Computed properties of Ti2Al3 (P4/m)

The starting structure is a calculated one, made by putting other elements into a structure from the Materials Project or the Crystallography Open Database and relaxing it with the learned potential PET-OMat.

The geometry is from r2SCAN (our DFT code, 500 eV cutoff) under symmetry constraints. Values from the hybrid HSE06 (our DFT code) and PBEsol (our DFT code) follow a separate relaxation.

Computing times, on virtual CPUs of a shared AMD EPYC server
Method | k-points | One run
r2SCAN (our DFT code) | 5×5×8 | 35 s on 1 CPU
PBEsol (our DFT code) | 5×5×8 | 20 s on 1 CPU
MS-B86bl (VASP) | 5×5×8 | not given
LAK (VASP) | 5×5×8 | not given
HSE06 (our DFT code) | 5×5×8 | 42 s on 4 CPUs
PBEsol+DMFT (w2dynamics) | 8×6×6 | not given
One run is the wall time to compute the 10-atom cell from scratch, at fixed geometry with those k-points, plus any analysis of its bands, orbitals and charges, which differs between methods. DMFT's k-points and times are for primitive cells, which can have fewer atoms, and one run covers its bands and all the iterations of its loop.

The resistivity is only the part that phonons cause in a perfect, ordered crystal, by the Boltzmann equation with harmonic phonons and no thermal expansion. In tests, half of 74 compounds measured 1.1 to 2 times r2SCAN's value, or 1.2 to 2.1 times PBEsol's, in part from their defects. A quarter measured more, carbides often several times as much, and a few about a third less than was computed. The mean over directions is the inverse of the mean conductivity, and is near a polycrystal's value. HSE06 tends to make a metal's bands too wide and its moments too large, so a GGA is often nearer to measurement.

The crystal is tetragonal (P4/m). Its primitive cell in POSCAR format:
Ti2Al3
1.0
6.2911 0 0
0 6.2911 0
0 0 4.0167
Al Ti
6 4
Direct
0 0 0
0.5 0.5 0.5
0.1016 0.6901 0.5
0.8984 0.3099 0.5
0.3099 0.1016 0.5
0.6901 0.8984 0.5
0.1975 0.3796 0
0.8025 0.6204 0
0.6204 0.1975 0
0.3796 0.8025 0

At 0 K, r2SCAN finds no imaginary vibration in a supercell of 120 atoms.

Method | Formation energy (eV/atom) | Volume per atom (Å³) | Resistivity from phonons at 300 K (mean over directions), in μΩ cm | Bulk modulus (GPa)
r2SCAN | −0.468 | 15.90 | 28.4 | n/a
HSE06 | −0.471 | 15.86 | n/a | n/a
PBEsol | −0.431 | 15.69 | 31.5 | 116

It has no band gap in r2SCAN, and the states at the Fermi level are mainly Ti d. It has none in HSE06 either. The force field EAM disagrees on the bulk modulus, giving 51 GPa. Dynamical mean-field theory (PBEsol+DMFT in w2dynamics; U = 3.7 eV and J = 0.57 eV on Ti d) describes the paramagnet at 600 K. Such results depend on U and J. The paramagnet is a Fermi liquid. It has a mass enhancement of 1.2 and no large unscreened d moment.